Monoclinic Ba5Se2S2Te from first principles

Ba5Se2S2Te was built from Sr5Se4Te (I4/m) by replacing Sr by Ba, then replacing 50% of the Se by S in an ordered pattern.

How was it computed?
Structure relaxed by HSE06 in the program VASP. Relaxed separately: r2SCAN (VASP) and the machine-learned potential PET-OMAD-S.

Computing times, on virtual CPUs of a shared Intel Xeon server
Method | k-points | One run
HSE06 (VASP) | 2×2×2 | not given
r2SCAN (VASP) | 4×4×4 | not given
LAK (VASP) | 4×4×4 | not given
TASK (GPAW) | 4×4×4 | 6.7 min on 6 CPUs
PBE0 (VASP) | 2×2×2 | not given
PET-OMAD-S | n/a | under 1 s on 1 CPU
One run is the wall time to compute the 10-atom cell from scratch, at fixed geometry with those k-points, plus any analysis of its bands, orbitals and charges, which differs between methods. Semilocal runs correct the energies, forces and stresses of HSE06 (VASP) for a coarse k-mesh, and a single run's time leaves them out.

Spin-orbit coupling is left out of the properties listed below, though the crystal holds Te. The formation energy's elemental references include the S8 molecule. The HSE06 k-mesh is coarse, which can put its gap about 0.1 eV off.

What does the calculation predict?
Method | Band gap (eV) | Formation energy (eV/atom) | Volume per atom (Å³) | Bulk modulus (GPa)
HSE06 | 2.71 | −2.221 | 36.44 | n/a
r2SCAN | 2.26 | −2.324 | 36.71 | n/a
PET-OMAD-S | n/a | −1.983 | 35.25 | 38

In HSE06 the valence edge is mainly Te p and Se p; the conduction edge is mainly Ba d. PBE0 typically makes a semiconductor's gap 0.5 eV too wide. The hybrid PBE0 in the program VASP disagrees on the band gap, giving 3.40 eV.

What is known of its stability?
At 0 K, PET-OMAD-S finds no imaginary vibration in a supercell of 80 atoms. Its HSE06 energy of mixing from Ba5Se4Te and Ba5S4Te in the I4/m structure is +3 meV/atom.

Where are the atoms?
data_Ba5Se2S2Te
_symmetry_space_group_name_H-M 'Cm'
_symmetry_Int_Tables_number 8
_cell_length_a 14.79
_cell_length_b 6.655
_cell_length_c 10.464
_cell_angle_alpha 90
_cell_angle_beta 134.96
_cell_angle_gamma 90
loop_
_atom_site_label
_atom_site_fract_x
_atom_site_fract_y
_atom_site_fract_z
S1 0.302 0 0.1989
Se1 0.6992 0 0.8021
Se2 0.8955 0 0.5955
S2 0.1015 0 0.4033
Ba1 0.0079 0 0.0097
Ba2 0.5997 0 0.4109
Ba3 0.3859 0 0.5749
Ba4 0.8147 0 0.2071
Ba5 0.1918 0 0.7982
Te1 0.5017 0 0.9996